Relaxed structures: MgCl2

In a sheet of MgCl2, every Mg atom was replaced by Ca or Zn. Each began in the structure of MgCl2, and the atoms and the in-plane lattice relaxed within its symmetry.

A sheet of MgCl2, relaxed in r2SCAN (VASP):
3
Lattice="3.6256 0 0 -1.8128 3.1398 0 0 0 15.7513" pbc="T T F"
Cl 1.813 1.047 6.509
Mg 0 0 7.876
Cl 0 2.093 9.243

A sheet of CaCl2, relaxed in r2SCAN (VASP):
3
Lattice="4.0969 0 0 -2.0484 3.548 0 0 0 16.0748" pbc="T T F"
Cl 2.048 1.183 6.631
Ca 0 0 8.037
Cl 0 2.365 9.444

A sheet of ZnCl2, relaxed in r2SCAN (VASP):
3
Lattice="3.5509 0 0 -1.7755 3.0752 0 0 0 15.7878" pbc="T T F"
Cl 1.775 1.025 6.529
Zn 0 0 7.894
Cl 0 2.05 9.258
